Relaxed structures: CdZn4S5

Films of CdZn4S5 with (100) faces were cut to different thicknesses. Each has the bulk's composition, and bare surfaces. Indices refer to the conventional cell of the ordered crystal (I-4m2). The in-plane lattice was held at the bulk's, and all atoms relaxed.

The (100) surface of CdZn4S5 (I-4m2), 3.9 Å film, relaxed in PBE (Quantum ESPRESSO):
20
Lattice="3.9004 0 0 0 27.8524 0 0 0 14.9528" pbc="T T F"
S 0 1.355 6.232
S 0 12.153 6.245
S 0 17.893 6.408
S 0 23.491 6.371
S 0 6.777 6.499
Zn 1.95 11.237 7.05
Zn 1.95 22.511 7.091
Cd 1.95 0.163 7.173
Zn 1.95 5.81 7.23
Zn 1.95 16.983 7.228
Zn 0 3.057 7.725
Zn 0 19.736 7.723
Cd 0 14.089 7.78
Zn 0 8.585 7.862
Zn 0 25.163 7.903
S 1.95 3.967 8.545
S 1.95 20.703 8.454
S 1.95 9.564 8.582
S 1.95 15.281 8.721
S 1.95 26.08 8.708

The (100) surface of CdZn4S5 (I-4m2), 5.9 Å film, relaxed in PBE (Quantum ESPRESSO):
30
Lattice="3.9004 0 0 0 27.8524 0 0 0 16.9056" pbc="T T F"
S 0 12.266 6.287
S 0 1.617 6.368
S 0 6.943 6.41
S 0 18.143 6.408
S 0 23.534 6.408
Cd 1.95 0.188 6.802
Zn 1.95 11.208 6.842
Zn 1.95 5.853 6.894
Zn 1.95 17.053 6.891
Zn 1.95 22.445 6.889
Zn 0 2.741 8.453
S 1.95 4.13 8.453
Zn 0 8.146 8.453
S 1.95 9.53 8.453
Cd 0 13.663 8.453
S 1.95 15.337 8.453
Zn 0 19.344 8.453
S 1.95 20.725 8.453
Zn 0 24.74 8.453
S 1.95 26.117 8.453
Zn 1.95 5.853 10.012
Zn 1.95 17.053 10.015
Zn 1.95 22.445 10.017
Cd 1.95 0.188 10.104
Zn 1.95 11.208 10.063
S 0 1.617 10.538
S 0 6.943 10.495
S 0 18.143 10.497
S 0 23.534 10.498
S 0 12.266 10.619

The (100) surface of CdZn4S5 (I-4m2), 7.8 Å film, relaxed in PBE (Quantum ESPRESSO):
40
Lattice="3.9004 0 0 0 27.8524 0 0 0 18.8585" pbc="T T F"
S 0 12.208 6.246
S 0 1.654 6.287
S 0 6.953 6.424
S 0 18.123 6.403
S 0 23.528 6.359
Cd 1.95 0.275 6.896
Zn 1.95 11.212 6.929
Zn 1.95 5.902 7.003
Zn 1.95 17.091 7.014
Zn 1.95 22.489 6.952
Cd 0 13.763 8.238
Zn 0 2.824 8.283
Zn 0 19.434 8.33
Zn 0 24.836 8.287
Zn 0 8.223 8.374
S 1.95 26.177 8.448
S 1.95 4.17 8.517
S 1.95 9.574 8.548
S 1.95 20.781 8.49
S 1.95 15.382 8.554
S 0 1.456 10.304
S 0 18.096 10.341
S 0 23.5 10.31
S 0 6.855 10.369
S 0 12.251 10.411
Zn 1.95 5.508 10.529
Zn 1.95 22.149 10.484
Zn 1.95 10.91 10.571
Zn 1.95 16.75 10.576
Cd 1.95 27.689 10.621
Zn 0 3.165 11.845
Zn 0 8.563 11.907
Zn 0 19.829 11.855
Zn 0 25.138 11.93
Cd 0 14.201 11.962
S 1.95 20.879 12.435
S 1.95 4.197 12.455
S 1.95 9.602 12.499
S 1.95 15.58 12.571
S 1.95 26.134 12.612
